Relaxed structures: Pt2Al3

In Pt2Al3, every Pt atom was replaced by Ni, Cu or Pd. Each began in the structure of Pt2Al3, and the atoms and the lattice relaxed within its symmetry.

Ni2Al3 (P-3m1), relaxed in LDA (Quantum ESPRESSO):
{"group": "P-3m1", "cell": {"a": 3.96, "c": 4.826}, "sites": [["Al", "1a", 0, 0, 0], ["Al", "2d", "1/3", "2/3", 0.6479], ["Ni", "2d", "1/3", "2/3", 0.146]]}

Ni2Al3 (P-3m1), held on the lattice of Pt2Al3, relaxed in PBEsol (our DFT code):
{"group": "P-3m1", "cell": {"a": 4.203, "c": 5.187}, "sites": [["Al", "1a", 0, 0, 0], ["Al", "2d", "1/3", "2/3", 0.6531], ["Ni", "2d", "1/3", "2/3", 0.1424]]}

Ni2Al3 (P-3m1), held on the lattice of Pt2Al3, relaxed in LDA (Quantum ESPRESSO):
{"group": "P-3m1", "cell": {"a": 4.172, "c": 5.152}, "sites": [["Al", "1a", 0, 0, 0], ["Al", "2d", "1/3", "2/3", 0.6538], ["Ni", "2d", "1/3", "2/3", 0.1425]]}
